Relaxed structures: BaSrBiAsO6

In BaSrBiAsO6, every Ba atom was replaced by Ca, Cd or Ra. Each began in the structure of BaSrBiAsO6, and the atoms and the lattice relaxed within its symmetry.

CaSrBiAsO6 (R3), relaxed in PBEsol:
{"group": "R3", "cell": {"a": 5.811, "c": 13.57}, "sites": [["As", "3a", 0, 0, 0.2503], ["Bi", "3a", 0, 0, 0.7509], ["Ca", "3a", 0, 0, 0.0218], ["O", "9b", 0.0424, 0.7596, 0.327], ["O", "9b", 0.1105, 0.3851, 0.8335], ["Sr", "3a", 0, 0, 0.493]]}

CaSrBiAsO6 (R3), relaxed in r2SCAN:
{"group": "R3", "cell": {"a": 5.816, "c": 13.604}, "sites": [["As", "3a", 0, 0, 0.2503], ["Bi", "3a", 0, 0, 0.7513], ["Ca", "3a", 0, 0, 0.0207], ["O", "9b", 0.0454, 0.7626, 0.3262], ["O", "9b", 0.1134, 0.3848, 0.8341], ["Sr", "3a", 0, 0, 0.4945]]}

CdSrBiAsO6 (R3), relaxed in PBEsol:
{"group": "R3", "cell": {"a": 5.763, "c": 13.661}, "sites": [["As", "3a", 0, 0, 0.2492], ["Bi", "3a", 0, 0, 0.7519], ["Cd", "3a", 0, 0, 0.0205], ["O", "9b", 0.0285, 0.7485, 0.327], ["O", "9b", 0.1075, 0.3842, 0.834], ["Sr", "3a", 0, 0, 0.493]]}

CdSrBiAsO6 (R3), relaxed in r2SCAN:
{"group": "R3", "cell": {"a": 5.769, "c": 13.684}, "sites": [["As", "3a", 0, 0, 0.2494], ["Bi", "3a", 0, 0, 0.7526], ["Cd", "3a", 0, 0, 0.0201], ["O", "9b", 0.0307, 0.751, 0.326], ["O", "9b", 0.1104, 0.3845, 0.8342], ["Sr", "3a", 0, 0, 0.4949]]}

RaSrBiAsO6 (R3), relaxed in PBEsol:
{"group": "R3", "cell": {"a": 5.902, "c": 14.18}, "sites": [["As", "3a", 0, 0, 0.2493], ["Bi", "3a", 0, 0, 0.7485], ["O", "9b", 0.0395, 0.5526, 0.9949], ["O", "9b", 0.1299, 0.3732, 0.8414], ["Ra", "3a", 0, 0, 0.9994], ["Sr", "3a", 0, 0, 0.4915]]}

RaSrBiAsO6 (R3), relaxed in r2SCAN:
{"group": "R3", "cell": {"a": 5.913, "c": 14.26}, "sites": [["As", "3a", 0, 0, 0.2492], ["Bi", "3a", 0, 0, 0.748], ["O", "9b", 0.0396, 0.5465, 0.9943], ["O", "9b", 0.1393, 0.3732, 0.8422], ["Ra", "3a", 0, 0, 0.999], ["Sr", "3a", 0, 0, 0.492]]}

RaSrBiAsO6 (R3), held on the lattice of BaSrBiAsO6, relaxed in HSE06:
{"group": "R3", "cell": {"a": 5.862, "c": 14.102}, "sites": [["As", "3a", 0, 0, 0.2494], ["Bi", "3a", 0, 0, 0.7486], ["O", "9b", 0.0394, 0.5473, 0.9938], ["O", "9b", 0.1391, 0.3733, 0.8419], ["Ra", "3a", 0, 0, 0.9993], ["Sr", "3a", 0, 0, 0.4932]]}

RaSrBiAsO6 (R3), held on the lattice of BaSrBiAsO6, relaxed in PBEsol:
{"group": "R3", "cell": {"a": 5.874, "c": 14.033}, "sites": [["As", "3a", 0, 0, 0.2494], ["Bi", "3a", 0, 0, 0.7488], ["O", "9b", 0.0393, 0.5532, 0.9949], ["O", "9b", 0.1289, 0.3734, 0.8409], ["Ra", "3a", 0, 0, 0.9994], ["Sr", "3a", 0, 0, 0.4923]]}

RaSrBiAsO6 (R3), held on the lattice of BaSrBiAsO6, relaxed in r2SCAN:
{"group": "R3", "cell": {"a": 5.878, "c": 14.128}, "sites": [["As", "3a", 0, 0, 0.2494], ["Bi", "3a", 0, 0, 0.7486], ["O", "9b", 0.0392, 0.5466, 0.994], ["O", "9b", 0.1385, 0.373, 0.8417], ["Ra", "3a", 0, 0, 0.9992], ["Sr", "3a", 0, 0, 0.4933]]}
